Relaxed structures: GeBi3O7

In GeBi3O7, a fraction x of the Ge atoms was replaced by Si. Every composition used one cell of 22 atoms with 2 of these sites, and the atoms and the lattice relaxed.

SiGeBi6O14 (C2), relaxed in PBEsol (VASP):
{"group": "C2", "cell": {"a": 10.426, "b": 7.613, "c": 7.409, "beta": 90.35}, "sites": [["Bi", "2a", 0, 0.0372, 0], ["Bi", "2b", 0, 0.9483, 0.5], ["Bi", "4c", 0.2268, 0.2692, 0.7358], ["Bi", "4c", 0.2327, 0.7329, 0.7588], ["Ge", "2a", 0, 0.5055, 0], ["O", "4c", 0.0512, 0.5012, 0.741], ["O", "4c", 0.1147, 0.6854, 0.4673], ["O", "4c", 0.1189, 0.3067, 0.0272], ["O", "4c", 0.1227, 0.3391, 0.4626], ["O", "4c", 0.1299, 0.6735, 0.0322], ["O", "4c", 0.1379, 0.9988, 0.7502], ["O", "4c", 0.1404, 0.9985, 0.2516], ["Si", "2b", 0, 0.4984, 0.5]]}
